Computed properties of B4N2AsSb (P-4m2)

This crystal was built from Ga4N2AsSb (P-4m2; itself made from GaSb by substitution) by replacing Ga by B.

Method
We optimised the atoms and lattice with plane-wave r2SCAN in VASP, keeping the symmetry. For comparison we relaxed it with PBEsol (VASP) and MS-B86bl (VASP).

Computing times, on virtual CPUs of a shared Intel Xeon server
Method | k-points | One run
r2SCAN (VASP) | 13×13×4 | 2.5 min on 1 CPU
PBEsol (VASP) | 13×13×4 | 69 s on 1 CPU
MS-B86bl (VASP) | 13×13×4 | 2.5 min on 1 CPU
HSE06 (VASP) | 10×10×4 | 7 min on 16 CPUs
One run is the wall time to compute the 8-atom cell from scratch, at fixed geometry with those k-points, plus any analysis of its bands, orbitals and charges, which differs between methods. HSE06 (VASP) takes its exact exchange from every second k-point along each axis.

In a related crystal, the reflectance at 589 nm and refractive index at 589 nm still moved on a denser k-mesh. Optical values are for the mean permittivity over polarisations, from direct transitions, broadened by 0.1 eV or more, and lack excitons, local fields and phonons. They have a k-mesh of their own (24×24×8), which can leave them a few per cent off. Free electrons have Gaussian fillings of 0.2 eV here, and an assumed damping of 0.1 eV. In tests on transparent crystals, the index at 589 nm was typically 11% too high in PBEsol and 6% too high in r2SCAN. In tests on known metals, the reflectance of orange or red light was typically 5 points off, but up to 30 in coloured ones such as copper and gold. In tests on known crystals, the index and extinction at 193 nm were typically 0.1 off, and at times 0.6. MS-B86bl is a meta-GGA “made simple”, meant for molecules on metals.

Structure
{"space_group": "P-4m2 (No. 115)", "abc_angstrom": [3.07, 3.07, 8.901], "angles": [90, 90, 90], "sites": [["N", "2e", 0, 0, 0.2371], ["B", "2g", 0, 0.5, 0.1425], ["B", "2g", 0.5, 0, 0.3277], ["As", "1b", 0.5, 0.5, 0], ["Sb", "1c", 0.5, 0.5, 0.5]]}

Stability
In r2SCAN it is unstable against its elements.

Properties
Property | Method and value
Formation energy (eV/atom) | r2SCAN gives 0.390, PBEsol gives 0.336, MS-B86bl gives 0.478
Volume per atom (Å³) | r2SCAN gives 10.48, PBEsol gives 10.31, MS-B86bl gives 10.56
Reflectance at 589 nm (%) | r2SCAN gives 23.5, PBEsol gives 24.3
Refractive index at 589 nm | r2SCAN gives 2.86, PBEsol gives 2.86
Extinction coefficient at 193 nm | r2SCAN gives 2.19, PBEsol gives 2.19

It has no band gap in r2SCAN, and the states at the Fermi level are mainly B p and Sb p. It has none in HSE06 either. The machine-learned potential SevenNet-l3i5 has no result, as it relaxes the parent to another structure.